Relaxed structures: TaWMoP3

One point defect at a time was put into TaWMoP3: P vacancy (next to 4 Ta and 2 W); W-on-Mo antisite. The perfect cell has 30 atoms. Its lattice was held, and the atoms relaxed.

TaWMoP3 (Amm2), relaxed in PBEsol (VASP):
{"group": "Amm2", "cell": {"a": 3.214, "b": 3.237, "c": 16.88}, "sites": [["Mo", "2a", 0, 0, 0.3344], ["P", "2b", 0.5, 0, 0.1091], ["P", "2b", 0.5, 0, 0.4439], ["P", "2b", 0.5, 0, 0.7803], ["Ta", "2a", 0, 0, 0.667], ["W", "2a", 0, 0, 0.9986]]}

A neutral P vacancy (next to 4 Ta and 2 W) in TaWMoP3 (Amm2), 30-atom cell, relaxed in PBEsol (VASP):
29
Lattice="6.4278 3.2368 0 3.2139 -6.4736 0 -3.2139 -1.6184 -8.4402" pbc="T T T"
W -0.016 -4.87 -8.42
W 3.173 -4.861 -8.434
W -3.173 -1.612 -8.434
W 0.016 -1.603 -8.42
W 3.214 -1.618 -8.412
P 1.607 -6.474 -7.489
P 1.604 -3.255 -7.498
P 4.812 -3.288 -7.547
P -1.604 -3.219 -7.498
P 1.616 0.051 -7.547
Mo 6.415 -3.236 -5.652
Mo 0.013 -0.001 -5.652
Mo 0 -3.237 -5.64
Mo 3.212 -3.246 -5.649
Mo 3.216 0.009 -5.649
P 1.606 -4.881 -4.707
P 4.821 -4.855 -4.713
P 1.611 -1.626 -4.729
P 4.817 -1.611 -4.729
P 4.821 1.644 -4.707
Ta 3.214 -4.904 -2.802
Ta 6.428 -4.807 -2.802
Ta 6.408 -1.657 -2.81
Ta 0.02 -1.579 -2.81
Ta 3.214 -1.618 -2.8
P 1.593 -3.277 -1.845
P 4.822 -3.246 -1.828
P 1.605 0.01 -1.828
P 4.835 0.041 -1.845

A neutral W-on-Mo antisite in TaWMoP3 (Amm2), 30-atom cell, relaxed in PBEsol (VASP):
30
Lattice="6.4278 3.2368 0 3.2139 -6.4736 0 -3.2139 -1.6184 -8.4402" pbc="T T T"
W 0 -4.855 -8.417
W 3.214 -4.854 -8.414
W 0 -1.619 -8.414
W 3.214 -1.619 -8.417
W 3.214 1.618 -8.416
P 1.606 -6.473 -7.498
P -1.608 -3.238 -7.495
P 1.607 -3.237 -7.495
P 4.822 -3.236 -7.495
P 1.608 0 -7.498
Mo 0 -3.236 -5.648
Mo 3.214 -3.238 -5.648
Mo 6.425 -3.238 -5.647
W 0 0 -5.645
Mo 3.217 0.002 -5.647
P 1.606 -4.853 -4.73
P 4.821 -4.854 -4.728
P 1.608 -1.62 -4.73
P 4.821 -1.618 -4.734
P 4.821 1.617 -4.728
Ta 3.214 -4.857 -2.818
Ta 0 -1.617 -2.818
Ta 3.215 -1.618 -2.82
Ta 6.427 -1.618 -2.82
Ta 3.214 1.618 -2.816
P 1.607 -3.237 -1.842
P 4.821 -3.237 -1.841
P 8.033 -3.236 -1.84
P 1.609 -0.001 -1.84
P 4.821 0 -1.841
